Computed properties of Nb6IrPd (I4/mmm)

This crystal was derived from Ti6IrPd (I4/mmm) by replacing Ti by Nb.

Method
Structure relaxed by r2SCAN in our DFT code. Relaxed separately: the hybrid HSE06 (our DFT code), PBEsol (our DFT code) and the machine-learned potential PET-OMat-S.

Computing times, on virtual CPUs of a shared AMD EPYC server
Method | k-points | One run
r2SCAN (our DFT code) | 8×8×8 | 52 s on 1 CPU
PBEsol (our DFT code) | 8×8×8 | 37 s on 1 CPU
r2SCAN+SOC (our DFT code) | 8×8×8 | 75 s on 2 CPUs
HSE12s (our DFT code) | 7×7×7 | 34 s on 8 CPUs
HSE06 (our DFT code) | 7×7×7 | 32 s on 8 CPUs
PET-OMat-S | n/a | under 1 s on 1 CPU
One run is the wall time to compute the 8-atom cell from scratch, at fixed geometry with those k-points, plus any analysis of its bands, orbitals and charges, which differs between methods.

HSE06 tends to make a metal's bands too wide and its moments too large, so a GGA is often nearer to measurement. The density of states is a broadened average over interpolated bands, and can be 20% or more from the value at the Fermi level itself.

Structure
The crystal is tetragonal, I4/mmm (No. 139), with a = 4.649 Å, c = 12.687 Å. Its sites are Nb 4e (0, 0, 0.2497), 8g (0, 1/2, 0.1250); Pd 2b (0, 0, 1/2); Ir 2a (0, 0, 0).

Properties
Property | r2SCAN | HSE06 | PBEsol | PET-OMat-S
Formation energy (eV/atom) | −0.221 | −0.258 | −0.198 | −0.193
Volume per atom (Å³) | 17.13 | 16.95 | 16.74 | 17.48
Bulk modulus (GPa) | n/a | n/a | 211 | 190
Density of states at E_F (states/eV per atom) | 0.99 | 0.84 | 1.03 | n/a
Shear modulus (GPa) | n/a | n/a | 47 | 48
Debye temperature from elasticity (K) | n/a | n/a | 276 | 282
Highest phonon at Γ (cm⁻¹) | n/a | n/a | 237 | 230

It has no band gap in r2SCAN, and the states at the Fermi level are mainly Nb d. It has none in HSE12s or HSE06 either.

Stability
At 0 K, PBEsol finds an imaginary vibration in a supercell of 216 atoms, which may only come from too few k-points, though PBEsol in the program VASP finds no imaginary vibration at the zone centre.